Relaxed structures: InAuCuBi

One point defect at a time was put into InAuCuBi: In vacancy; Au vacancy; In-on-Bi antisite. The perfect cell has 36 atoms. Its lattice was held, and the atoms relaxed.

InAuCuBi (P3m1), relaxed in r2SCAN:
{"group": "P3m1", "cell": {"a": 4.355, "c": 5.322}, "sites": [["Au", "1a", 0, 0, 0.9873], ["Bi", "1c", "2/3", "1/3", 0.2782], ["Cu", "1a", 0, 0, 0.4997], ["In", "1b", "1/3", "2/3", 0.7347]]}

A neutral In vacancy in InAuCuBi (P3m1), 36-atom cell, relaxed in r2SCAN:
{"group": "R3m", "cell": {"a": 13.066, "c": 15.966}, "sites": [["Au", "9b", 0.0933, 0.5466, 0.2248], ["Au", "9b", 0.1098, 0.2195, 0.2282], ["Au", "9b", 0.1098, 0.2196, 0.8925], ["Bi", "9b", 0.2126, 0.1063, 0.7851], ["Bi", "9b", 0.2194, 0.1097, 0.4701], ["Bi", "9b", 0.2198, 0.1099, 0.1313], ["Cu", "9b", 0.1037, 0.5518, 0.3862], ["Cu", "9b", 0.1066, 0.5533, 0.7231], ["Cu", "9b", 0.111, 0.222, 0.3909], ["In", "3a", 0, 0, 0.3153], ["In", "3a", 0, 0, 0.9784], ["In", "18c", 0.0024, 0.3345, 0.9776]]}

A neutral In vacancy in InAuCuBi (P3m1), 36-atom cell, relaxed in PBEsol:
{"group": "R3m", "cell": {"a": 12.995, "c": 15.803}, "sites": [["Au", "9b", 0.0942, 0.5471, 0.2246], ["Au", "9b", 0.1097, 0.2194, 0.8918], ["Au", "9b", 0.1099, 0.2199, 0.2274], ["Bi", "9b", 0.2132, 0.1066, 0.7864], ["Bi", "9b", 0.219, 0.1095, 0.4711], ["Bi", "9b", 0.22, 0.11, 0.1316], ["Cu", "9b", 0.1038, 0.5519, 0.3863], ["Cu", "9b", 0.1063, 0.5532, 0.7229], ["Cu", "9b", 0.1109, 0.2217, 0.3906], ["In", "3a", 0, 0, 0.3147], ["In", "3a", 0, 0, 0.9785], ["In", "18c", 0.0027, 0.3345, 0.9774]]}

A neutral Au vacancy in InAuCuBi (P3m1), 36-atom cell, relaxed in r2SCAN:
{"group": "R3m", "cell": {"a": 13.066, "c": 15.966}, "sites": [["Au", "3a", 0, 0, 0.3383], ["Au", "3a", 0, 0, 0.6688], ["Au", "18c", 0.0006, 0.3294, 0.0047], ["Bi", "9b", 0.1066, 0.2132, 0.9081], ["Bi", "9b", 0.1097, 0.5548, 0.2398], ["Bi", "9b", 0.1109, 0.2217, 0.2419], ["Cu", "3a", 0, 0, 0.1632], ["Cu", "3a", 0, 0, 0.5001], ["Cu", "3a", 0, 0, 0.8311], ["Cu", "18c", 0.0014, 0.3373, 0.5008], ["In", "9b", 0.2139, 0.1069, 0.0885], ["In", "9b", 0.2216, 0.4433, 0.0901], ["In", "9b", 0.2217, 0.4434, 0.419]]}

A neutral Au vacancy in InAuCuBi (P3m1), 36-atom cell, relaxed in PBEsol:
{"group": "R3m", "cell": {"a": 12.995, "c": 15.803}, "sites": [["Au", "3a", 0, 0, 0.3378], ["Au", "3a", 0, 0, 0.6678], ["Au", "18c", 0.0007, 0.3296, 0.004], ["Bi", "9b", 0.1054, 0.2107, 0.9105], ["Bi", "9b", 0.1094, 0.5547, 0.2404], ["Bi", "9b", 0.1109, 0.2218, 0.2426], ["Cu", "3a", 0, 0, 0.1637], ["Cu", "3a", 0, 0, 0.4999], ["Cu", "3a", 0, 0, 0.8303], ["Cu", "18c", 0.0016, 0.3384, 0.5007], ["In", "9b", 0.2125, 0.1063, 0.0873], ["In", "9b", 0.2216, 0.4432, 0.09], ["In", "9b", 0.2217, 0.4433, 0.4187]]}

A neutral In-on-Bi antisite in InAuCuBi (P3m1), 36-atom cell, relaxed in r2SCAN:
{"group": "R3m", "cell": {"a": 13.066, "c": 15.966}, "sites": [["Au", "9b", 0.2175, 0.1088, 0.7801], ["Au", "9b", 0.2216, 0.1108, 0.1154], ["Au", "9b", 0.2219, 0.4437, 0.1161], ["Bi", "3a", 0, 0, 0.018], ["Bi", "3a", 0, 0, 0.3515], ["Bi", "18c", 0.0005, 0.3328, 0.685], ["Cu", "9b", 0.2177, 0.1089, 0.6119], ["Cu", "9b", 0.2219, 0.4439, 0.9448], ["Cu", "9b", 0.2221, 0.4441, 0.6101], ["In", "3a", 0, 0, 0.6869], ["In", "9b", 0.1105, 0.5553, 0.8669], ["In", "9b", 0.1109, 0.5555, 0.2009], ["In", "9b", 0.1109, 0.2219, 0.8651]]}

A neutral In-on-Bi antisite in InAuCuBi (P3m1), 36-atom cell, relaxed in PBEsol:
{"group": "R3m", "cell": {"a": 12.995, "c": 15.803}, "sites": [["Au", "9b", 0.2173, 0.1087, 0.1132], ["Au", "9b", 0.2213, 0.1107, 0.4482], ["Au", "9b", 0.222, 0.444, 0.4487], ["Bi", "3a", 0, 0, 0.352], ["Bi", "3a", 0, 0, 0.6856], ["Bi", "18c", 0.0004, 0.3326, 0.0193], ["Cu", "9b", 0.2176, 0.1088, 0.945], ["Cu", "9b", 0.2218, 0.4437, 0.2781], ["Cu", "9b", 0.222, 0.444, 0.9435], ["In", "3a", 0, 0, 0.0201], ["In", "9b", 0.1101, 0.555, 0.2001], ["In", "9b", 0.1105, 0.5553, 0.5336], ["In", "9b", 0.1111, 0.5555, 0.8652]]}
